Crystal record: Gd3Au4Zn7 (Immm)

The starting structure is that of Pr3Zn11 (Immm), with Pr replaced by Gd, and the Zn on one of its sites replaced by Au.

VASP relaxed the atoms and the lattice in PBE+U, with PBE PAW potentials (Zn, Gd, Au), a 520 eV cutoff, Gaussian smearing of 0.1 eV, U = 6 eV on Gd f and 6×6×6 k-points along the computed cell's own vectors. The spins are collinear and spin–orbit coupling is left out, so no moment has an orbital part. An atom's moment is the part within a sphere round it, so the atoms' moments needn't add up to the cell's. In a test, a search of spin orders like the one below ended with antiparallel spins for three in four known antiferromagnets, and with parallel ones for seven in eight ferromagnets.

Computing times, on virtual CPUs of a shared server
Method | k-points | Work | Runs | Total CPU time
PBE+U (VASP) | 6×6×6 | 1 cell of 14 atoms, relaxed | 8 | 66 h
A total includes any relaxation, mostly from another method's geometry, and further runs for band edges, spin states, other properties or references, whose cells and meshes can differ.

The PBE+U formation energy is against the pure elements, each relaxed by the same method, and has no fitted corrections. In a test on known compounds, such values lay typically 0.05 eV per atom from measured enthalpies, and over 0.18 in one case of ten. It doesn't show whether the crystal is stable against other compounds.

Net spin moment of the 14-atom cell: PBE+U gives 21.92 μB
Formation energy: PBE+U gives −0.498 eV/atom
Volume: PBE+U gives 19.31 Å³ per atom

In PBE+U the state given has parallel spins, and no gap or one of under 0.1 eV. Its spins started with sizes of 7 μB on Gd. The crystal was first relaxed from a start with parallel spins, and two other patterns of signs were then tried at that geometry. The first state is the one given. The nearest other had antiparallel spins that cancel, and lay 2 meV per atom of Gd above it. So small a difference leaves the true order open. The relaxation kept the symmetry of the atoms and their starting spins. Any distortions of under 0.02 Å were then averaged out.

The crystal is orthorhombic, Immm (No. 71), with a = 4.394 Å, b = 9.491 Å, c = 12.965 Å. These and the sites are of the conventional cell, and the computed one has 14 atoms.

Element | Site | Position | Spin moment in PBE+U (μB)
Zn | 2d | 0, 1/2, 0 | −0.01
Zn | 4h | 0, 0.1718, 1/2 | 0.00
Zn | 8l | 0, 0.2923, 0.1333 | 0.01
Gd | 2a | 0, 0, 0 | 6.94
Gd | 4i | 0, 0, 0.2924 | 6.94
Au | 8l | 0, 0.3533, 0.3438 | −0.01